Relaxed structures: Al3As2Sb

Biaxial strain was applied to Al3As2Sb in the (010) plane. Positive strain is tensile. Indices refer to the conventional cell of the ordered crystal (Imm2). On the cubic axes of the simpler crystal in which As and Sb aren't told apart, (010) is of the type {110}. The atoms and the rest of the lattice relaxed, so that the only stress is the imposed one.

Al3As2Sb (Imm2), relaxed in r2SCAN (VASP):
{"group": "Imm2", "cell": {"a": 4.133, "b": 12.398, "c": 5.839}, "sites": [["Al", "2a", 0, 0, 0.9741], ["Al", "4d", 0, 0.324, 0.0126], ["As", "4d", 0, 0.1687, 0.7493], ["Sb", "2b", 0, 0.5, 0.7521]]}

Al3As2Sb (Imm2), relaxed in SCAN+rVV10 (VASP):
{"group": "Imm2", "cell": {"a": 4.122, "b": 12.363, "c": 5.824}, "sites": [["Al", "2a", 0, 0, 0.0262], ["Al", "4d", 0, 0.324, 0.9872], ["As", "4d", 0, 0.1688, 0.2507], ["Sb", "2b", 0, 0.5, 0.248]]}

Al3As2Sb (Imm2), +1.5% biaxial strain in the (010) plane, relaxed in r2SCAN (VASP):
{"group": "Imm2", "cell": {"a": 4.195, "b": 12.297, "c": 5.927}, "sites": [["Al", "2a", 0, 0, 0.976], ["Al", "4d", 0, 0.324, 0.0139], ["As", "4d", 0, 0.1689, 0.7481], ["Sb", "2b", 0, 0.5, 0.75]]}

Al3As2Sb (Imm2), +1.5% biaxial strain in the (010) plane, relaxed in PBEsol (VASP):
{"group": "Imm2", "cell": {"a": 4.196, "b": 12.28, "c": 5.922}, "sites": [["Al", "2a", 0, 0, 0.9765], ["Al", "4d", 0, 0.324, 0.0141], ["As", "4d", 0, 0.1688, 0.7476], ["Sb", "2b", 0, 0.5, 0.7501]]}

Al3As2Sb (Imm2), +1.5% biaxial strain in the (010) plane, relaxed in SCAN+rVV10 (VASP):
{"group": "Imm2", "cell": {"a": 4.184, "b": 12.259, "c": 5.911}, "sites": [["Al", "2a", 0, 0, 0.9759], ["Al", "4d", 0, 0.324, 0.0141], ["As", "4d", 0, 0.1689, 0.7479], ["Sb", "2b", 0, 0.5, 0.7501]]}

Al3As2Sb (Imm2), +3% biaxial strain in the (010) plane, relaxed in r2SCAN (VASP):
{"group": "Imm2", "cell": {"a": 4.257, "b": 12.211, "c": 6.015}, "sites": [["Al", "2a", 0, 0, 0.9776], ["Al", "4d", 0, 0.3241, 0.0148], ["As", "4d", 0, 0.1689, 0.7472], ["Sb", "2b", 0, 0.5, 0.7483]]}

Al3As2Sb (Imm2), +3% biaxial strain in the (010) plane, relaxed in PBEsol (VASP):
{"group": "Imm2", "cell": {"a": 4.258, "b": 12.185, "c": 6.01}, "sites": [["Al", "2a", 0, 0, 0.0218], ["Al", "4d", 0, 0.3241, 0.9848], ["As", "4d", 0, 0.169, 0.2534], ["Sb", "2b", 0, 0.5, 0.2518]]}

Al3As2Sb (Imm2), +3% biaxial strain in the (010) plane, relaxed in SCAN+rVV10 (VASP):
{"group": "Imm2", "cell": {"a": 4.245, "b": 12.17, "c": 5.998}, "sites": [["Al", "2a", 0, 0, 0.9776], ["Al", "4d", 0, 0.3241, 0.0151], ["As", "4d", 0, 0.169, 0.747], ["Sb", "2b", 0, 0.5, 0.7483]]}

Al3As2Sb (Imm2), +4.5% biaxial strain in the (010) plane, relaxed in r2SCAN (VASP):
{"group": "Imm2", "cell": {"a": 4.319, "b": 12.138, "c": 6.102}, "sites": [["Al", "2a", 0, 0, 0.021], ["Al", "4d", 0, 0.3242, 0.9846], ["As", "4d", 0, 0.169, 0.2532], ["Sb", "2b", 0, 0.5, 0.2532]]}

Al3As2Sb (Imm2), +4.5% biaxial strain in the (010) plane, relaxed in PBEsol (VASP):
{"group": "Imm2", "cell": {"a": 4.32, "b": 12.104, "c": 6.097}, "sites": [["Al", "2a", 0, 0, 0.0204], ["Al", "4d", 0, 0.3242, 0.9841], ["As", "4d", 0, 0.169, 0.254], ["Sb", "2b", 0, 0.5, 0.2534]]}

Al3As2Sb (Imm2), +4.5% biaxial strain in the (010) plane, relaxed in SCAN+rVV10 (VASP):
{"group": "Imm2", "cell": {"a": 4.307, "b": 12.094, "c": 6.086}, "sites": [["Al", "2a", 0, 0, 0.979], ["Al", "4d", 0, 0.3242, 0.0157], ["As", "4d", 0, 0.1691, 0.7465], ["Sb", "2b", 0, 0.5, 0.7467]]}

Al3As2Sb (Imm2), +4.5% biaxial strain in the (010) plane, other dimensions held, relaxed in r2SCAN (VASP):
{"group": "Imm2", "cell": {"a": 4.319, "b": 12.398, "c": 6.102}, "sites": [["Al", "2a", 0, 0, 0.0221], ["Al", "4d", 0, 0.3243, 0.9861], ["As", "4d", 0, 0.1688, 0.2519], ["Sb", "2b", 0, 0.5, 0.252]]}

Al3As2Sb (Imm2), +4.5% biaxial strain in the (010) plane, other dimensions held, relaxed in PBEsol (VASP):
{"group": "Imm2", "cell": {"a": 4.32, "b": 12.391, "c": 6.097}, "sites": [["Al", "2a", 0, 0, 0.0217], ["Al", "4d", 0, 0.3243, 0.9858], ["As", "4d", 0, 0.1688, 0.2524], ["Sb", "2b", 0, 0.5, 0.2519]]}

Al3As2Sb (Imm2), +4.5% biaxial strain in the (010) plane, other dimensions held, relaxed in SCAN+rVV10 (VASP):
{"group": "Imm2", "cell": {"a": 4.307, "b": 12.363, "c": 6.086}, "sites": [["Al", "2a", 0, 0, 0.9778], ["Al", "4d", 0, 0.3243, 0.0142], ["As", "4d", 0, 0.1689, 0.748], ["Sb", "2b", 0, 0.5, 0.748]]}
